Trigonal MgHf2Ni4Al from first principles

MgHf2Ni4Al was derived from MgHf2Ni4Al (P-3m1) by rearranging the Mg and Al atoms into a pattern of space group P312.

We optimised the atoms and lattice with plane-wave r2SCAN in VASP, keeping the symmetry. We then ran GAM (VASP) on the result. For comparison we relaxed it with the machine-learned potential PET-OMat-S.

Computing times, on virtual CPUs of a shared Intel Xeon server
Method | k-points | One run
r2SCAN (VASP) | 6×6×4 | not given
r2SCAN (GPAW) | 6×6×4 | 70 min on 8 CPUs
GAM (VASP) | 6×6×4 | not given
PET-OMat-S | n/a | under 1 s on 1 CPU
One run is the wall time to compute the 24-atom cell from scratch, at fixed geometry with those k-points, plus any analysis of its bands, orbitals and charges, which differs between methods.

The properties listed below are for a state with no moment on Ni. GAM is a nonseparable gradient functional of the Minnesota family, made for molecules, including those with transition metals. The density of states is a broadened average over interpolated bands, and can be 20% or more from the value at the Fermi level itself. The k-mesh alone can make changes of about 3% in the density of states, so its trend here is hardly resolved.

data_MgHf2Ni4Al
_symmetry_space_group_name_H-M 'P312'
_symmetry_Int_Tables_number 149
_cell_length_a 7.13
_cell_length_b 7.13
_cell_length_c 7.926
_cell_angle_alpha 90
_cell_angle_beta 90
_cell_angle_gamma 120
loop_
_atom_site_label
_atom_site_fract_x
_atom_site_fract_y
_atom_site_fract_z
Mg1 0 0 0
Mg2 0.3333 0.6667 0
Al1 0.6667 0.3333 0
Mg3 0 0 0.5
Al2 0.3333 0.6667 0.5
Al3 0.6667 0.3333 0.5
Ni1 0.0008 0.3392 0.5877
Ni2 0.339 0.3325 0.0897
Hf1 0.3407 0.004 0.2512

Formation energy (eV/atom): r2SCAN gives −0.475, PET-OMat-S gives −0.481
Volume per atom (Å³): r2SCAN gives 14.54, PET-OMat-S gives 14.81
Bulk modulus (GPa): PET-OMat-S gives 137
Density of states within 0.4 eV of E_F (states/eV per atom): r2SCAN gives 0.59, GAM gives 0.67

It has no band gap in r2SCAN, and the states at the Fermi level are mainly Ni d and Hf d.

At 0 K, PET-OMat-S finds no imaginary vibration at the zone centre.